Relaxed structures: La2PbHfO6

Hydrostatic pressure was applied to La2PbHfO6. The atoms and the lattice relaxed at each pressure.

La2PbHfO6 (R-3), relaxed in r2SCAN:
{"group": "R-3", "cell": {"a": 6.179, "c": 14.684}, "sites": [["Hf", "3a", 0, 0, 0], ["La", "6c", 0, 0, 0.2253], ["O", "18f", 0.0107, 0.7372, 0.0868], ["Pb", "3b", 0, 0, 0.5]]}

La2PbHfO6 (R-3), at 1.5 GPa, relaxed in r2SCAN:
{"group": "R-3", "cell": {"a": 6.159, "c": 14.548}, "sites": [["Hf", "3a", 0, 0, 0], ["La", "6c", 0, 0, 0.2272], ["O", "18f", 0.012, 0.7369, 0.0867], ["Pb", "3b", 0, 0, 0.5]]}

La2PbHfO6 (R-3), at 1.5 GPa, relaxed in PBEsol:
{"group": "R-3", "cell": {"a": 6.128, "c": 14.505}, "sites": [["Hf", "3a", 0, 0, 0], ["La", "6c", 0, 0, 0.2252], ["O", "18f", 0.0105, 0.7366, 0.0875], ["Pb", "3b", 0, 0, 0.5]]}

La2PbHfO6 (R-3), at 3 GPa, relaxed in r2SCAN:
{"group": "R-3", "cell": {"a": 6.141, "c": 14.416}, "sites": [["Hf", "3a", 0, 0, 0], ["La", "6c", 0, 0, 0.2289], ["O", "18f", 0.0131, 0.7366, 0.0867], ["Pb", "3b", 0, 0, 0.5]]}

La2PbHfO6 (R-3), at 6 GPa, relaxed in r2SCAN:
{"group": "R-3", "cell": {"a": 6.109, "c": 14.172}, "sites": [["Hf", "3a", 0, 0, 0], ["La", "6c", 0, 0, 0.2322], ["O", "18f", 0.015, 0.736, 0.0866], ["Pb", "3b", 0, 0, 0.5]]}

La2PbHfO6 (R-3), at 6 GPa, relaxed in PBEsol:
{"group": "R-3", "cell": {"a": 6.08, "c": 14.097}, "sites": [["Hf", "3a", 0, 0, 0], ["La", "6c", 0, 0, 0.2306], ["O", "18f", 0.0137, 0.7357, 0.0875], ["Pb", "3b", 0, 0, 0.5]]}
